Relaxed structures: LaCuGe2

Films of LaCuGe2 with (001) faces were cut to different thicknesses. Each has the bulk's composition, and bare surfaces. The in-plane lattice was held at the bulk's, and all atoms relaxed.

LaCuGe2 (Cmcm), relaxed in r2SCAN (VASP):
{"group": "Cmcm", "cell": {"a": 4.394, "b": 17.262, "c": 4.231}, "sites": [["Cu", "4c", 0, 0.3215, 0.75], ["Ge", "4c", 0, 0.2482, 0.25], ["Ge", "4c", 0, 0.4601, 0.75], ["La", "4c", 0, 0.1059, 0.75]]}

LaCuGe2 (Cmcm), relaxed in PBEsol (GPAW):
{"group": "Cmcm", "cell": {"a": 4.318, "b": 17.173, "c": 4.221}, "sites": [["Cu", "4c", 0, 0.3223, 0.25], ["Ge", "4c", 0, 0.2485, 0.75], ["Ge", "4c", 0, 0.4605, 0.25], ["La", "4c", 0, 0.1056, 0.25]]}

The (001) surface of LaCuGe2 (Cmcm), 6.3 Å film, relaxed in r2SCAN (VASP):
12
Lattice="8.9061 -0.0238 0 -1.0727 4.2613 0 0 0 17.2125" pbc="T T F"
Ge 3.594 3.17 6.318
Ge 7.789 1.961 6.425
La 1.834 0.462 6.474
Cu 5.396 1.358 6.559
Ge 4.158 1.047 8.606
Ge 0.041 2.276 8.606
Cu 2.456 2.884 8.606
La 5.998 3.775 8.606
La 1.834 0.462 10.738
Cu 5.396 1.358 10.653
Ge 7.789 1.961 10.788
Ge 3.594 3.17 10.894

The (001) surface of LaCuGe2 (Cmcm), 6.3 Å film, relaxed in PBEsol (GPAW):
12
Lattice="8.854 0.0025 0 -1.054 4.1872 0 0 0 17.2125" pbc="T T F"
Ge 3.586 3.129 6.343
Ge 7.743 1.949 6.406
La 1.82 0.458 6.513
Cu 5.378 1.354 6.564
Ge 4.142 1.043 8.606
Ge 0.043 2.237 8.606
Cu 2.436 2.839 8.606
La 5.98 3.732 8.606
Cu 5.378 1.354 10.649
La 1.82 0.458 10.7
Ge 7.743 1.949 10.806
Ge 3.586 3.129 10.87

The (001) surface of LaCuGe2 (Cmcm), 8.4 Å film, relaxed in r2SCAN (VASP):
16
Lattice="8.9061 -0.0238 0 -1.0727 4.2613 0 0 0 19.3188" pbc="T T F"
Ge 7.842 1.974 6.43
La 1.799 0.453 6.548
Ge 3.628 3.179 6.511
Cu 5.462 1.375 6.6
La 6.099 3.801 8.508
Ge 4.106 1.034 8.554
Ge 0.091 2.289 8.592
Cu 2.421 2.875 8.702
Cu 5.412 1.362 10.617
Ge 7.742 1.949 10.726
La 1.734 0.437 10.811
Ge 3.728 3.204 10.765
Cu 2.371 2.863 12.719
Ge 4.206 1.059 12.808
La 6.035 3.785 12.771
Ge -0.008 2.264 12.889

The (001) surface of LaCuGe2 (Cmcm), 8.4 Å film, relaxed in PBEsol (GPAW):
16
Lattice="8.854 0.0025 0 -1.054 4.1872 0 0 0 19.3188" pbc="T T F"
Ge 7.795 1.962 6.413
Ge 3.621 3.138 6.511
La 1.8 0.453 6.574
Cu 5.436 1.368 6.598
La 6.079 3.756 8.533
Ge 4.095 1.031 8.567
Ge 0.091 2.249 8.584
Cu 2.406 2.832 8.696
Cu 5.394 1.358 10.623
Ge 7.709 1.94 10.735
La 1.721 0.433 10.786
Ge 3.705 3.159 10.752
Cu 2.364 2.821 12.721
La 6 3.737 12.745
Ge 4.179 1.052 12.807
Ge 0.005 2.227 12.906
